Crystal record: Al6BSb7 (R3m)

This crystal was derived from Al6BP7 (R3m; itself made from AlP by substitution) by replacing P by Sb.

r2SCAN: meta-GGA DFT (our DFT code), gave the structure
PBEsol: plane-wave DFT (our DFT code), relaxed for itself
PET-OMat-S: machine-learned potential, relaxed for itself

Computing times, on virtual CPUs of a shared AMD EPYC server
Method | k-points | One run
r2SCAN (our DFT code) | 9×9×9 | 3 min on 2 CPUs
PBEsol (our DFT code) | 9×9×9 | 3 min on 2 CPUs
TPSS (VASP) | 9×9×9 | not given
TASK (VASP) | 9×9×9 | not given
HSE06 (our DFT code) | 9×9×9 | 2.4 min on 16 CPUs
PET-OMat-S | n/a | under 1 s on 1 CPU
One run is the wall time to compute the 14-atom cell from scratch, at fixed geometry with those k-points, plus any analysis of its bands, orbitals and charges, which differs between methods.

The hardness isn't simulated, but is estimated as 0.151 times the shear modulus, by Teter's empirical rule. In tests on known covalent crystals, that was typically within 20% of the measured hardness, and at times 50% off. It leaves out the hardening of real samples by alloying, dopants and other defects.

The crystal is trigonal (R3m). Its primitive cell in extended XYZ format, in Å:
14
Lattice="-2.1417 3.7096 0 2.1417 3.7096 0 -2.1417 -1.2365 -24.6118" pbc="T T T"
B -2.142 3.71 -21.028
Al 0 2.473 -24.394
Al 0 2.473 -3.384
Al 0 4.946 -6.987
Al -2.142 3.71 -10.59
Al 0 2.473 -14.193
Al -2.142 1.237 -17.797
Sb 0 2.473 -0.716
Sb 0 4.946 -4.319
Sb -2.142 3.71 -7.922
Sb 0 2.473 -11.525
Sb -2.142 1.237 -15.129
Sb -2.142 3.71 -18.737
Sb 0 2.473 -21.715

Formation energy (eV/atom): r2SCAN gives −0.097, PBEsol gives 0.036, PET-OMat-S gives 0.010
Volume per atom (Å³): r2SCAN gives 27.93, PBEsol gives 27.60, PET-OMat-S gives 28.59
Bulk modulus (GPa): PBEsol gives 57, PET-OMat-S gives 52
Vickers hardness estimate (GPa): PBEsol gives 4.5, PET-OMat-S gives 4.3

It has no band gap in r2SCAN, and the states at the Fermi level are mainly Sb p.

At 0 K, PBEsol finds no imaginary vibration at the zone centre.